Relaxed structures: Zr2Si

In Zr2Si, one Zr atom in 16 was replaced by Sc or Hf. All runs used one cell of 24 atoms, in which the atoms and the lattice relaxed.

Sc substituting for Zr in Zr2Si (I4/mcm), 1 in 16, relaxed in PBEsol (VASP):
{"group": "Imm2", "cell": {"a": 9.278, "b": 10.529, "c": 9.283}, "sites": [["Sc", "2b", 0, 0.5, 0.1576], ["Si", "8e", 0.2498, 0.1257, 0.7503], ["Si", "8e", 0.2499, 0.3749, 0.7501], ["Zr", "2a", 0, 0, 0.1578], ["Zr", "2a", 0, 0, 0.8418], ["Zr", "2b", 0, 0.5, 0.84], ["Zr", "4c", 0.1573, 0, 0.4997], ["Zr", "4c", 0.1584, 0.5, 0.5005], ["Zr", "4d", 0, 0.2489, 0.3431], ["Zr", "4d", 0, 0.2504, 0.6576], ["Zr", "8e", 0.1573, 0.2499, 0.9998]]}

Hf substituting for Zr in Zr2Si (I4/mcm), 1 in 16, relaxed in PBEsol (VASP):
{"group": "Imm2", "cell": {"a": 9.265, "b": 10.519, "c": 9.275}, "sites": [["Hf", "2b", 0, 0.5, 0.1584], ["Si", "8e", 0.2496, 0.3752, 0.2502], ["Si", "8e", 0.2498, 0.1251, 0.2497], ["Zr", "2a", 0, 0, 0.1574], ["Zr", "2a", 0, 0, 0.8424], ["Zr", "2b", 0, 0.5, 0.8418], ["Zr", "4c", 0.1575, 0.5, 0.4998], ["Zr", "4c", 0.1579, 0, 0.5], ["Zr", "4d", 0, 0.2498, 0.6577], ["Zr", "4d", 0, 0.2501, 0.3424], ["Zr", "8e", 0.1573, 0.251, 0.0002]]}
